Relaxed structures: Sr3Au2

Shear strain was applied to Sr3Au2 between [0001] and [11-20]. The strain is the decrease of the right angle between them, in hundredths of a radian. Only the atoms relaxed in the strained cells.

Sr3Au2 (R-3), relaxed in PBE (Quantum ESPRESSO):
{"group": "R-3", "cell": {"a": 9.721, "c": 18.624}, "sites": [["Au", "18f", 0.0236, 0.6125, 0.0681], ["Sr", "3b", 0, 0, 0.5], ["Sr", "6c", 0, 0, 0.2994], ["Sr", "18f", 0.0111, 0.2616, 0.0929]]}

Sr3Au2 (R-3), +1.12% shear strain between [0001] and [11-20], relaxed in PBE (Quantum ESPRESSO):
{"group": "P-1", "cell": {"a": 8.329, "b": 8.369, "c": 8.409, "alpha": 70.82, "beta": 71.02, "gamma": 71.21}, "sites": [["Au", "2i", 0.0918, 0.4554, 0.6563], ["Au", "2i", 0.3439, 0.9086, 0.544], ["Au", "2i", 0.4555, 0.6582, 0.0918], ["Sr", "1h", 0.5, 0.5, 0.5], ["Sr", "2i", 0.1043, 0.8319, 0.3432], ["Sr", "2i", 0.1695, 0.6561, 0.8953], ["Sr", "2i", 0.2995, 0.3, 0.2987], ["Sr", "2i", 0.3431, 0.1034, 0.8315]]}

Sr3Au2 (R-3), +1.12% shear strain between [0001] and [11-20], relaxed in PBEsol (SIESTA):
{"group": "P-1", "cell": {"a": 8.126, "b": 8.166, "c": 8.205, "alpha": 71.45, "beta": 71.65, "gamma": 71.85}, "sites": [["Au", "2i", 0.0906, 0.4554, 0.6508], ["Au", "2i", 0.3489, 0.9095, 0.5444], ["Au", "2i", 0.4558, 0.6516, 0.0904], ["Sr", "1h", 0.5, 0.5, 0.5], ["Sr", "2i", 0.1059, 0.8352, 0.341], ["Sr", "2i", 0.1658, 0.6579, 0.8941], ["Sr", "2i", 0.2969, 0.2972, 0.2967], ["Sr", "2i", 0.3414, 0.1049, 0.8346]]}

Sr3Au2 (R-3), +2.25% shear strain between [0001] and [11-20], relaxed in PBE (Quantum ESPRESSO):
{"group": "P-1", "cell": {"a": 8.288, "b": 8.369, "c": 8.45, "alpha": 70.62, "beta": 71.01, "gamma": 71.41}, "sites": [["Au", "2i", 0.0918, 0.4552, 0.6561], ["Au", "2i", 0.3444, 0.9089, 0.5438], ["Au", "2i", 0.4554, 0.6596, 0.092], ["Sr", "1h", 0.5, 0.5, 0.5], ["Sr", "2i", 0.1044, 0.8325, 0.343], ["Sr", "2i", 0.1702, 0.6555, 0.8948], ["Sr", "2i", 0.2996, 0.3006, 0.298], ["Sr", "2i", 0.3428, 0.1026, 0.8317]]}

Sr3Au2 (R-3), +2.25% shear strain between [0001] and [11-20], relaxed in PBEsol (SIESTA):
{"group": "P-1", "cell": {"a": 8.086, "b": 8.166, "c": 8.245, "alpha": 71.25, "beta": 71.65, "gamma": 72.05}, "sites": [["Au", "2i", 0.0906, 0.4552, 0.6505], ["Au", "2i", 0.3486, 0.9094, 0.5445], ["Au", "2i", 0.456, 0.652, 0.0903], ["Sr", "1h", 0.5, 0.5, 0.5], ["Sr", "2i", 0.1062, 0.8357, 0.3406], ["Sr", "2i", 0.1663, 0.6573, 0.8937], ["Sr", "2i", 0.297, 0.2974, 0.2963], ["Sr", "2i", 0.3413, 0.1043, 0.8347]]}

Sr3Au2 (R-3), +3.38% shear strain between [0001] and [11-20], relaxed in PBE (Quantum ESPRESSO):
{"group": "P-1", "cell": {"a": 8.247, "b": 8.37, "c": 8.491, "alpha": 70.42, "beta": 71.01, "gamma": 71.61}, "sites": [["Au", "2i", 0.0917, 0.455, 0.6559], ["Au", "2i", 0.3449, 0.9091, 0.5436], ["Au", "2i", 0.4553, 0.661, 0.092], ["Sr", "1h", 0.5, 0.5, 0.5], ["Sr", "2i", 0.1045, 0.8332, 0.3429], ["Sr", "2i", 0.1709, 0.655, 0.8943], ["Sr", "2i", 0.2998, 0.3011, 0.2973], ["Sr", "2i", 0.3425, 0.1019, 0.8318]]}

Sr3Au2 (R-3), +3.38% shear strain between [0001] and [11-20], relaxed in PBEsol (SIESTA):
{"group": "P-1", "cell": {"a": 8.047, "b": 8.166, "c": 8.285, "alpha": 71.05, "beta": 71.64, "gamma": 72.25}, "sites": [["Au", "2i", 0.0906, 0.455, 0.6502], ["Au", "2i", 0.3482, 0.9093, 0.5445], ["Au", "2i", 0.4563, 0.6524, 0.0901], ["Sr", "1h", 0.5, 0.5, 0.5], ["Sr", "2i", 0.1066, 0.8363, 0.34], ["Sr", "2i", 0.1667, 0.6566, 0.8935], ["Sr", "2i", 0.297, 0.2976, 0.2962], ["Sr", "2i", 0.3412, 0.1035, 0.8345]]}
